Relaxed structures: Sn4S5Se3

One point defect at a time was put into Sn4S5Se3: Se-on-S antisite (site 1 of 3); Se vacancy; S-on-Sn antisite (next to 3 S and 3 Se). The perfect cell has 24 atoms. Its lattice was held, and the atoms relaxed.

A neutral Se-on-S antisite (site 1 of 3) in Sn4S5Se3 (R3m), 24-atom cell, relaxed in r2SCAN (VASP):
24
Lattice="6.4891 0 3.7465 0 0 -7.4929 -2.163 12.3507 3.7465" pbc="T T T"
Se 1.048 0.766 -5.677
Se 4.366 0.784 -3.773
Sn -0.035 2.347 -3.765
S 2.151 3.758 -3.767
Se 0.046 6.917 -3.735
Se 1.039 0.784 -1.852
Sn 3.244 2.349 -1.874
Se 3.221 6.939 -1.914
S 5.355 3.846 -1.814
Sn -1.064 8.5 -1.843
S 1.039 10.006 -1.787
S 4.314 0.904 -0.022
S 2.241 3.846 -0.016
Sn 4.325 5.369 -0.001
S 0.009 7.068 0.015
Sn 2.156 8.503 0.008
S 4.331 9.914 0.008
Sn -0.009 11.568 -0.016
Sn 3.246 2.347 1.834
S 5.358 3.836 1.787
Se 3.232 6.917 1.918
Sn -1.071 8.503 1.871
Se 1.114 10.078 1.93
S 4.422 10.006 3.753

A neutral Se-on-S antisite (site 1 of 3) in Sn4S5Se3 (R3m), 24-atom cell, relaxed in PBEsol (VASP):
24
Lattice="6.4329 0 3.714 0 0 -7.428 -2.1443 12.2555 3.714" pbc="T T T"
Se 1.024 0.749 -5.655
Se 4.359 0.768 -3.742
Sn -0.035 2.328 -3.734
S 2.132 3.755 -3.736
Se 0.077 6.853 -3.702
Sn 3.215 2.33 -1.859
Se 3.177 6.879 -1.925
Se 1.012 0.768 -1.81
S 5.319 3.825 -1.819
Sn -1.055 8.433 -1.827
S 1.042 9.938 -1.791
S 4.275 0.871 -0.024
S 2.198 3.825 -0.018
Sn 4.287 5.33 -0.003
S 0.01 6.989 0.017
Sn 2.137 8.438 0.01
S 4.294 9.864 0.009
Sn -0.009 11.481 -0.015
Sn 3.217 2.328 1.816
S 5.322 3.815 1.79
Se 3.188 6.853 1.93
Sn -1.06 8.438 1.856
Se 1.12 10.014 1.94
S 4.361 9.938 3.721

A neutral Se vacancy in Sn4S5Se3 (R3m), 24-atom cell, relaxed in r2SCAN (VASP):
23
Lattice="6.4891 0 3.7465 0 0 -7.4929 -2.163 12.3507 3.7465" pbc="T T T"
S 1.999 3.703 -3.85
Se 4.374 0.723 -3.827
Se -0.007 6.892 -3.632
Sn -0.159 2.543 -3.522
Sn 3.357 2.437 -2.023
Se 3.22 7.042 -1.919
Se 1.119 0.803 -1.818
S 5.415 3.96 -1.801
Sn -1.065 8.528 -1.76
S 1.04 10.07 -1.679
S 4.615 0.884 -0.315
S 2.175 3.939 -0.313
Sn 4.207 5.359 0.005
S 0.024 7.095 0.081
Sn 2.182 8.514 0.058
S 4.358 9.952 0.098
Sn 0.206 11.456 0.325
Sn 2.839 2.029 1.541
S 4.976 3.744 1.877
Se 3.196 6.95 1.965
Sn -1.044 8.499 1.966
S 1.137 9.932 2.014
S 4.522 10.101 3.849

A neutral Se vacancy in Sn4S5Se3 (R3m), 24-atom cell, relaxed in PBEsol (VASP):
23
Lattice="6.4329 0 3.714 0 0 -7.428 -2.1443 12.2555 3.714" pbc="T T T"
Se 4.378 0.707 -3.814
S 1.998 3.703 -3.832
Se 0.02 6.824 -3.591
Sn -0.151 2.523 -3.484
Sn 3.342 2.42 -2.016
Se 3.174 6.971 -1.937
Se 1.101 0.803 -1.763
S 5.393 3.939 -1.79
Sn -1.067 8.464 -1.744
S 1.029 10.002 -1.695
S 4.573 0.85 -0.318
S 2.129 3.901 -0.311
Sn 4.162 5.328 0.014
Sn 2.157 8.451 0.049
S 0.023 7.013 0.078
S 4.313 9.899 0.086
Sn 0.193 11.373 0.313
Sn 2.841 2.016 1.527
S 4.926 3.711 1.896
Sn -1.034 8.428 1.948
Se 3.14 6.895 1.982
S 1.138 9.864 2.013
S 4.451 10.031 3.818

A neutral S-on-Sn antisite (next to 3 S and 3 Se) in Sn4S5Se3 (R3m), 24-atom cell, relaxed in r2SCAN (VASP):
{"group": "R3m", "cell": {"a": 7.493, "c": 37.052}, "sites": [["S", "3a", 0, 0, 0.1925], ["S", "3a", 0, 0, 0.3118], ["S", "3a", 0, 0, 0.4331], ["S", "3a", 0, 0, 0.6897], ["S", "3a", 0, 0, 0.9358], ["S", "9b", 0.0135, 0.5068, 0.4358], ["S", "9b", 0.02, 0.51, 0.9397], ["Se", "9b", 0.0068, 0.5034, 0.1886], ["Se", "9b", 0.1675, 0.3351, 0.0177], ["Sn", "3a", 0, 0, 0.8118], ["Sn", "9b", 0.1684, 0.3369, 0.3949], ["Sn", "9b", 0.1689, 0.3378, 0.8984]]}

A neutral S-on-Sn antisite (next to 3 S and 3 Se) in Sn4S5Se3 (R3m), 24-atom cell, relaxed in PBEsol (VASP):
{"group": "R3m", "cell": {"a": 7.428, "c": 36.766}, "sites": [["S", "3a", 0, 0, 0.1923], ["S", "3a", 0, 0, 0.3116], ["S", "3a", 0, 0, 0.4333], ["S", "3a", 0, 0, 0.6887], ["S", "3a", 0, 0, 0.9369], ["S", "9b", 0.0103, 0.5052, 0.4358], ["S", "9b", 0.0189, 0.5095, 0.9407], ["Se", "9b", 0.0021, 0.5011, 0.6834], ["Se", "9b", 0.0114, 0.5057, 0.1886], ["Sn", "3a", 0, 0, 0.8117], ["Sn", "9b", 0.1684, 0.3367, 0.3945], ["Sn", "9b", 0.1687, 0.3374, 0.8987]]}
